Relaxed structures: GaAlAs2

Films of GaAlAs2 with (100) faces were cut to different thicknesses. Each has the bulk's composition, and bare surfaces. Indices refer to the conventional cell of the ordered crystal (C2). On the cubic axes of the simpler crystal in which Al and Ga aren't told apart, (100) is of the type {110}. The in-plane lattice was held at the bulk's, and all atoms relaxed.

The (100) surface of GaAlAs2 (C2), 8.1 Å film, relaxed in PBE (GPAW):
16
Lattice="8.1399 0 0 0 5.747 0 0 0 19.1256" pbc="T T F"
As 4.084 1.413 6.251
As 8.136 1.411 6.265
Ga 2.042 2.597 6.997
Al 6.109 2.576 7.028
Ga 4.077 0.157 8.423
Al 8.139 0.17 8.416
As 6.123 4.448 8.607
As 2.025 4.468 8.602
As 4.09 1.595 10.524
As 8.132 1.575 10.519
Ga 2.038 3.03 10.703
Al 6.116 3.044 10.71
Al 0.006 5.45 12.097
Ga 4.073 5.471 12.129
As 2.031 4.286 12.874
As 6.119 4.285 12.86

The (100) surface of GaAlAs2 (C2), 14.2 Å film, relaxed in PBE (GPAW):
28
Lattice="8.1399 0 0 0 5.747 0 0 0 25.2268" pbc="T T F"
As 4.082 1.341 6.264
As 8.136 1.339 6.287
Ga 2.043 2.537 6.976
Al 6.107 2.518 7.005
Al -0.001 0.115 8.453
Ga 4.076 0.108 8.455
As 2.027 4.422 8.564
As 6.12 4.404 8.563
As 4.087 1.51 10.556
As 8.134 1.491 10.556
Ga 2.038 2.947 10.597
Al 6.116 2.953 10.596
Al 0.007 0.091 12.613
Ga 4.077 0.086 12.613
As 2.031 4.397 12.622
As 6.123 4.397 12.604
Ga 6.115 2.947 14.63
Al 2.037 2.953 14.63
As 0.019 1.491 14.671
As 4.066 1.51 14.67
As 2.033 4.404 16.664
As 6.126 4.422 16.663
Al 0.014 0.115 16.774
Ga 4.078 0.108 16.771
Al 2.046 2.518 18.222
Ga 6.111 2.537 18.25
As 0.018 1.339 18.94
As 4.071 1.341 18.963

The (100) surface of GaAlAs2 (C2), 20.3 Å film, relaxed in PBE (GPAW):
40
Lattice="8.1399 0 0 0 5.747 0 0 0 31.328" pbc="T T F"
As 4.081 1.32 6.261
As 8.135 1.318 6.284
Ga 2.042 2.514 6.979
Al 6.106 2.495 7.007
Al 8.139 0.091 8.448
Ga 4.074 0.084 8.45
As 2.026 4.398 8.569
As 6.12 4.381 8.567
As 4.086 1.489 10.549
As 8.134 1.469 10.548
Ga 2.037 2.926 10.607
Al 6.116 2.931 10.603
Al 0.006 0.062 12.596
Ga 4.077 0.057 12.595
As 2.031 4.369 12.639
As 6.122 4.369 12.618
As 0.018 1.482 14.637
As 4.068 1.498 14.638
Al 2.038 2.927 14.659
Ga 6.114 2.925 14.657
Al 0.014 0.054 16.669
Ga 4.078 0.052 16.671
As 2.034 4.355 16.691
As 6.124 4.371 16.69
As 0.022 1.496 18.689
As 4.07 1.495 18.71
Al 2.047 2.935 18.732
Ga 6.115 2.93 18.733
Ga 0.015 0.052 20.721
Al 4.076 0.057 20.725
As 2.058 4.342 20.78
As 6.106 4.362 20.779
As 0.026 1.524 22.759
As 4.072 1.507 22.761
Al 2.053 2.965 22.88
Ga 6.118 2.957 22.878
Ga 0.01 5.388 24.349
Al 4.086 5.368 24.321
As 2.057 4.192 25.044
As 6.111 4.194 25.067
